Crystal record: Zn2Al2InMnS8 (C2/m)

Zn2Al2InMnS8 was modelled from Mg2In3MnS8 (R-3m) by replacing Mg by Zn, then replacing 66.7% of the In by Al in an ordered pattern.

Method
VASP relaxed the cell in r2SCAN, with PBE PAW potentials (Al, S, Mn_pv, Zn, In_d), a 500 eV cutoff, Gaussian smearing of 0.1 eV. A copy was also relaxed with PBEsol (GPAW) and the machine-learned potential PET-OMat-S.

Computing times, on virtual CPUs of a shared Intel Xeon server
Method | k-points | One run
r2SCAN (VASP) | 5×5×5 | not given
r2SCAN (GPAW) | 5×5×5 | 20 min on 8 CPUs
PBEsol (GPAW) | 5×5×5 | 12 min on 8 CPUs
OFR2 (VASP) | 5×5×5 | not given
HSE06 (VASP) | 3×3×3 | not given
PET-OMat-S | n/a | under 1 s on 1 CPU
PBEsol+DMFT (w2dynamics) | 6×6×6 | not given
One run is the wall time to compute the 14-atom cell from scratch, at fixed geometry with those k-points, plus any analysis of its bands, orbitals and charges, which differs between methods. DMFT's k-points and times are for primitive cells, which can have fewer atoms, and one run covers its bands and all the iterations of its loop.

r2SCAN tends to overstate a metal's moments. The formation energy's elemental references include antiferromagnetic fcc Mn and the S8 molecule. The spins were started parallel, and another order may lie lower.

Structure
The crystal is monoclinic (C2/m). Its primitive cell in extended XYZ format, in Å:
14
Lattice="3.5698 2.1566 5.878 -3.5698 2.1566 5.878 0 -4.1786 5.8291" pbc="T T T"
Zn 0 0.063 6.609
Zn 0 0.072 10.976
S 0 0.113 4.261
S 0 0.021 13.324
S -1.853 1.306 7.335
S 1.853 -1.171 10.25
S 0 -2.142 7.423
S 0 2.277 10.162
S 1.853 1.306 7.335
S -1.853 -1.171 10.25
Mn 0 0 0
In 0 -2.089 2.915
Al 1.785 1.078 2.939
Al -1.785 1.078 2.939

Properties
Method | Formation energy (eV/atom) | Spin moment per atom (μB) | Volume per atom (Å³) | Bulk modulus (GPa)
r2SCAN | −1.020 | 0.29 | 18.94 | n/a
PBEsol | −0.839 | 0.28 | 18.55 | n/a
PET-OMat-S | −0.803 | n/a | 19.15 | 72

It has no band gap in r2SCAN, and the states at the Fermi level are mainly S p and Mn d. Dynamical mean-field theory (PBEsol+DMFT in w2dynamics; U = 6 eV and J = 0.76 eV on Mn d; a static U of 3 eV on S p) describes the paramagnet at 600 K. Such results depend on U and J, and some true Mott insulators stay metals. The paramagnet is a bad metal with frozen moments, and no quasiparticles at the Fermi level. It has unscreened d moments of up to 3.9 μB.

Stability
At 0 K, PET-OMat-S finds no imaginary vibration at the zone centre. Its r2SCAN energy of mixing from Zn2In3MnS8 and Zn2Al3MnS8 in the R-3m structure is +13 meV/atom.